Relaxed structures: MnPtNi6

In MnPtNi6, one Mn atom in 4 was replaced by Mg or Fe. All runs used one cell of 32 atoms, in which the atoms and the lattice relaxed.

Mg substituting for Mn in MnPtNi6 (Fm-3m), 1 in 4, spin-polarized, relaxed in PBEsol (VASP):
{"group": "Pm-3m", "cell": {"a": 7.14}, "sites": [["Mg", "1a", 0, 0, 0], ["Mn", "3c", 0, 0.5, 0.5], ["Ni", "12i", 0, 0.2537, 0.2537], ["Ni", "12j", 0.2503, 0.2503, 0.5], ["Pt", "1b", 0.5, 0.5, 0.5], ["Pt", "3d", 0, 0, 0.5]]}

Fe substituting for Mn in MnPtNi6 (Fm-3m), 1 in 4, spin-polarized, relaxed in PBEsol (VASP):
{"group": "Pm-3m", "cell": {"a": 7.121}, "sites": [["Fe", "1a", 0, 0, 0], ["Mn", "3c", 0, 0.5, 0.5], ["Ni", "12i", 0, 0.2479, 0.2479], ["Ni", "12j", 0.2497, 0.2497, 0.5], ["Pt", "1b", 0.5, 0.5, 0.5], ["Pt", "3d", 0, 0, 0.5]]}
